Relaxed structures: NbCo3Al2

In NbCo3Al2, one Al atom in 8 was replaced by Ga, Ge or Cd. All runs used one cell of 24 atoms, in which the atoms and the lattice relaxed.

Ga substituting for Al in NbCo3Al2 (P4/mmm), 1 in 8, relaxed in r2SCAN:
{"group": "I4mm", "cell": {"a": 5.56, "c": 18.848}, "sites": [["Al", "2a", 0, 0, 0.3283], ["Al", "2a", 0, 0, 0.6726], ["Al", "2a", 0, 0, 0.8271], ["Al", "4b", 0, 0.5, 0.1726], ["Al", "4b", 0, 0.5, 0.3275], ["Co", "8c", 0.2496, 0.2496, 0.2501], ["Co", "8c", 0.2498, 0.2498, 0.9031], ["Co", "8c", 0.2499, 0.2499, 0.0968], ["Ga", "2a", 0, 0, 0.1723], ["Nb", "2a", 0, 0, 0.5005], ["Nb", "2a", 0, 0, 0.999], ["Nb", "4b", 0, 0.5, 0.4999]]}

Ga substituting for Al in NbCo3Al2 (P4/mmm), 1 in 8, relaxed in PBEsol:
{"group": "I4mm", "cell": {"a": 5.544, "c": 18.815}, "sites": [["Al", "2a", 0, 0, 0.3286], ["Al", "2a", 0, 0, 0.6723], ["Al", "2a", 0, 0, 0.8274], ["Al", "4b", 0, 0.5, 0.1722], ["Al", "4b", 0, 0.5, 0.3279], ["Co", "8c", 0.2494, 0.2494, 0.2501], ["Co", "8c", 0.2497, 0.2497, 0.0958], ["Co", "8c", 0.2498, 0.2498, 0.9042], ["Ga", "2a", 0, 0, 0.172], ["Nb", "2a", 0, 0, 0.5006], ["Nb", "2a", 0, 0, 0.9989], ["Nb", "4b", 0, 0.5, 0.5]]}

Ga substituting for Al in NbCo3Al2 (P4/mmm), 1 in 8, relaxed in r2SCAN+rVV10:
{"group": "I4mm", "cell": {"a": 5.546, "c": 18.807}, "sites": [["Al", "2a", 0, 0, 0.3282], ["Al", "2a", 0, 0, 0.6726], ["Al", "2a", 0, 0, 0.8271], ["Al", "4b", 0, 0.5, 0.1726], ["Al", "4b", 0, 0.5, 0.3275], ["Co", "8c", 0.2496, 0.2496, 0.2501], ["Co", "8c", 0.2498, 0.2498, 0.9032], ["Co", "8c", 0.2499, 0.2499, 0.0967], ["Ga", "2a", 0, 0, 0.1723], ["Nb", "2a", 0, 0, 0.5006], ["Nb", "2a", 0, 0, 0.9989], ["Nb", "4b", 0, 0.5, 0.4999]]}

Ge substituting for Al in NbCo3Al2 (P4/mmm), 1 in 8, relaxed in r2SCAN:
{"group": "I4mm", "cell": {"a": 5.55, "c": 18.885}, "sites": [["Al", "2a", 0, 0, 0.3295], ["Al", "2a", 0, 0, 0.6726], ["Al", "2a", 0, 0, 0.8268], ["Al", "4b", 0, 0.5, 0.1726], ["Al", "4b", 0, 0.5, 0.3276], ["Co", "8c", 0.2476, 0.2476, 0.2495], ["Co", "8c", 0.248, 0.248, 0.0978], ["Co", "8c", 0.2495, 0.2495, 0.9028], ["Ge", "2a", 0, 0, 0.1722], ["Nb", "2a", 0, 0, 0.5003], ["Nb", "2a", 0, 0, 0.998], ["Nb", "4b", 0, 0.5, 0.4998]]}

Ge substituting for Al in NbCo3Al2 (P4/mmm), 1 in 8, relaxed in PBEsol:
{"group": "I4mm", "cell": {"a": 5.533, "c": 18.861}, "sites": [["Al", "2a", 0, 0, 0.3299], ["Al", "2a", 0, 0, 0.6722], ["Al", "2a", 0, 0, 0.827], ["Al", "4b", 0, 0.5, 0.1723], ["Al", "4b", 0, 0.5, 0.3279], ["Co", "8c", 0.2474, 0.2474, 0.2494], ["Co", "8c", 0.2479, 0.2479, 0.0968], ["Co", "8c", 0.2494, 0.2494, 0.9039], ["Ge", "2a", 0, 0, 0.1719], ["Nb", "2a", 0, 0, 0.5003], ["Nb", "2a", 0, 0, 0.9982], ["Nb", "4b", 0, 0.5, 0.4999]]}

Ge substituting for Al in NbCo3Al2 (P4/mmm), 1 in 8, relaxed in r2SCAN+rVV10:
{"group": "I4mm", "cell": {"a": 5.535, "c": 18.85}, "sites": [["Al", "2a", 0, 0, 0.3295], ["Al", "2a", 0, 0, 0.6725], ["Al", "2a", 0, 0, 0.8268], ["Al", "4b", 0, 0.5, 0.1726], ["Al", "4b", 0, 0.5, 0.3276], ["Co", "8c", 0.2476, 0.2476, 0.2495], ["Co", "8c", 0.248, 0.248, 0.0978], ["Co", "8c", 0.2494, 0.2494, 0.9028], ["Ge", "2a", 0, 0, 0.1721], ["Nb", "2a", 0, 0, 0.5003], ["Nb", "2a", 0, 0, 0.9981], ["Nb", "4b", 0, 0.5, 0.4998]]}

Cd substituting for Al in NbCo3Al2 (P4/mmm), 1 in 8, relaxed in r2SCAN:
{"group": "I4mm", "cell": {"a": 5.613, "c": 18.924}, "sites": [["Al", "2a", 0, 0, 0.328], ["Al", "2a", 0, 0, 0.6736], ["Al", "2a", 0, 0, 0.8293], ["Al", "4b", 0, 0.5, 0.1726], ["Al", "4b", 0, 0.5, 0.3284], ["Cd", "2a", 0, 0, 0.1712], ["Co", "8c", 0.2411, 0.2411, 0.5928], ["Co", "8c", 0.2442, 0.2442, 0.7532], ["Co", "8c", 0.2499, 0.2499, 0.404], ["Nb", "2a", 0, 0, 0.4986], ["Nb", "2a", 0, 0, 0.9988], ["Nb", "4b", 0, 0.5, 0.4992]]}

Cd substituting for Al in NbCo3Al2 (P4/mmm), 1 in 8, relaxed in PBEsol:
{"group": "I4mm", "cell": {"a": 5.598, "c": 18.864}, "sites": [["Al", "2a", 0, 0, 0.3282], ["Al", "2a", 0, 0, 0.6732], ["Al", "2a", 0, 0, 0.8299], ["Al", "4b", 0, 0.5, 0.1722], ["Al", "4b", 0, 0.5, 0.3289], ["Cd", "2a", 0, 0, 0.1709], ["Co", "8c", 0.2414, 0.2414, 0.5917], ["Co", "8c", 0.2443, 0.2443, 0.7533], ["Co", "8c", 0.2499, 0.2499, 0.4051], ["Nb", "2a", 0, 0, 0.4982], ["Nb", "2a", 0, 0, 0.9991], ["Nb", "4b", 0, 0.5, 0.4991]]}

Cd substituting for Al in NbCo3Al2 (P4/mmm), 1 in 8, relaxed in r2SCAN+rVV10:
{"group": "I4mm", "cell": {"a": 5.6, "c": 18.872}, "sites": [["Al", "2a", 0, 0, 0.3281], ["Al", "2a", 0, 0, 0.6737], ["Al", "2a", 0, 0, 0.8293], ["Al", "4b", 0, 0.5, 0.1726], ["Al", "4b", 0, 0.5, 0.3284], ["Cd", "2a", 0, 0, 0.1711], ["Co", "8c", 0.2412, 0.2412, 0.5928], ["Co", "8c", 0.2444, 0.2444, 0.7532], ["Co", "8c", 0.25, 0.25, 0.4041], ["Nb", "2a", 0, 0, 0.4987], ["Nb", "2a", 0, 0, 0.9987], ["Nb", "4b", 0, 0.5, 0.4992]]}
